Relaxed structures: Ti4Fe

Films of Ti4Fe with (100) faces were cut to different thicknesses. Each has the bulk's composition, and bare surfaces. Indices refer to the conventional cell of the ordered crystal (I4/m). On the cubic axes of the simpler crystal in which Ti and Fe aren't told apart, (100) is of the type {210}. The in-plane lattice was held at the bulk's, and all atoms relaxed.

Ti4Fe (I4/m), relaxed in r2SCAN+rVV10:
{"group": "I4/m", "cell": {"a": 7.126, "c": 2.993}, "sites": [["Fe", "2a", 0, 0, 0], ["Ti", "8h", 0.0865, 0.7244, 0.5]]}

The (100) surface of Ti4Fe (I4/m), 3.5 Å film, relaxed in r2SCAN:
5
Lattice="2.9997 0 0 0 7.1477 0 0 0 16.1514" pbc="T T F"
Ti 0 2.11 6.926
Ti 1.5 5.952 7.259
Fe 1.5 3.574 8.076
Ti 1.5 1.195 8.892
Ti 0 5.038 9.225

The (100) surface of Ti4Fe (I4/m), 3.5 Å film, relaxed in PBEsol:
5
Lattice="2.9717 0 0 0 7.0656 0 0 0 16.1514" pbc="T T F"
Ti 0 2.061 6.935
Ti 1.486 5.901 7.256
Fe 1.486 3.533 8.076
Ti 1.486 1.164 8.896
Ti 0 5.005 9.217

The (100) surface of Ti4Fe (I4/m), 3.5 Å film, relaxed in r2SCAN+rVV10:
5
Lattice="2.9929 0 0 0 7.1262 0 0 0 16.1514" pbc="T T F"
Ti 0 2.097 6.924
Ti 1.496 5.937 7.257
Fe 1.496 3.563 8.076
Ti 1.496 1.189 8.894
Ti 0 5.029 9.228

The (100) surface of Ti4Fe (I4/m), 7.1 Å film, relaxed in r2SCAN:
10
Lattice="2.9997 0 0 0 7.1477 0 0 0 19.6842" pbc="T T F"
Ti 1.5 6.937 6.734
Ti 0 2.22 7.276
Ti 0 5.415 8.529
Fe 1.5 3.5 8.624
Ti 1.5 0.705 9.291
Ti 0 2.869 10.393
Fe 0 0.074 11.06
Ti 1.5 5.306 11.155
Ti 1.5 1.353 12.408
Ti 0 3.785 12.95

The (100) surface of Ti4Fe (I4/m), 7.1 Å film, relaxed in PBEsol:
10
Lattice="2.9717 0 0 0 7.0656 0 0 0 19.6842" pbc="T T F"
Ti 1.486 6.844 6.772
Ti 0 2.183 7.349
Fe 1.486 3.509 8.638
Ti 0 5.392 8.552
Ti 1.486 0.723 9.296
Ti 0 2.81 10.388
Fe 0 0.024 11.046
Ti 1.486 5.206 11.132
Ti 1.486 1.35 12.335
Ti 0 3.754 12.912

The (100) surface of Ti4Fe (I4/m), 7.1 Å film, relaxed in r2SCAN+rVV10:
10
Lattice="2.9929 0 0 0 7.1262 0 0 0 19.6842" pbc="T T F"
Ti 1.496 6.909 6.734
Ti 0 2.221 7.279
Ti 0 5.402 8.534
Fe 1.496 3.493 8.631
Ti 1.496 0.707 9.286
Ti 0 2.856 10.398
Fe 0 0.07 11.053
Ti 1.496 5.287 11.15
Ti 1.496 1.342 12.405
Ti 0 3.78 12.95

The (100) surface of Ti4Fe (I4/m), 10.6 Å film, relaxed in r2SCAN:
15
Lattice="2.9997 0 0 0 7.1477 0 0 0 23.217" pbc="T T F"
Ti 1.5 6.806 6.8
Ti 0 2.015 7.413
Fe 1.5 3.598 8.393
Ti 0 5.5 8.569
Ti 1.5 0.75 9.427
Ti 0 2.993 10.184
Ti 1.5 5.386 10.989
Fe 0 0 11.608
Ti 1.5 1.761 12.228
Ti 0 4.155 13.033
Ti 1.5 6.397 13.79
Ti 0 1.648 14.648
Fe 1.5 3.55 14.824
Ti 0 5.132 15.804
Ti 1.5 0.341 16.417

The (100) surface of Ti4Fe (I4/m), 10.6 Å film, relaxed in PBEsol:
15
Lattice="2.9717 0 0 0 7.0656 0 0 0 23.217" pbc="T T F"
Ti 1.486 6.728 6.823
Ti 0 1.982 7.447
Fe 1.486 3.557 8.442
Ti 0 5.475 8.597
Ti 1.486 0.743 9.437
Ti 0 2.949 10.203
Ti 1.486 5.32 10.982
Fe 0 0 11.608
Ti 1.486 1.746 12.235
Ti 0 4.117 13.013
Ti 1.486 6.323 13.78
Ti 0 1.591 14.62
Fe 1.486 3.509 14.775
Ti 0 5.084 15.77
Ti 1.486 0.338 16.394

The (100) surface of Ti4Fe (I4/m), 10.6 Å film, relaxed in r2SCAN+rVV10:
15
Lattice="2.9929 0 0 0 7.1262 0 0 0 23.217" pbc="T T F"
Ti 1.496 6.766 6.806
Ti 0 2.003 7.42
Fe 1.496 3.589 8.391
Ti 0 5.486 8.588
Ti 1.496 0.745 9.434
Ti 0 2.981 10.185
Ti 1.496 5.364 10.992
Fe 0 0 11.608
Ti 1.496 1.762 12.225
Ti 0 4.145 13.032
Ti 1.496 6.381 13.783
Ti 0 1.641 14.629
Fe 1.496 3.537 14.826
Ti 0 5.123 15.797
Ti 1.496 0.36 16.411

The (100) surface of Ti4Fe (I4/m), 14.1 Å film, relaxed in r2SCAN+rVV10:
20
Lattice="2.9929 0 0 0 7.1262 0 0 0 26.7498" pbc="T T F"
Ti 1.496 6.822 6.801
Ti 0 2.051 7.405
Fe 1.496 3.63 8.408
Ti 0 5.528 8.582
Ti 1.496 0.783 9.423
Ti 0 3.024 10.174
Ti 1.496 5.358 11.009
Fe 0 0.056 11.569
Ti 1.496 1.851 12.225
Ti 0 4.2 13.085
Ti 1.496 6.49 13.665
Ti 0 1.712 14.525
Fe 1.496 3.507 15.181
Ti 0 5.331 15.741
Ti 1.496 0.539 16.576
Ti 0 2.78 17.327
Ti 1.496 5.162 18.168
Fe 0 7.059 18.341
Ti 1.496 1.512 19.345
Ti 0 3.867 19.948
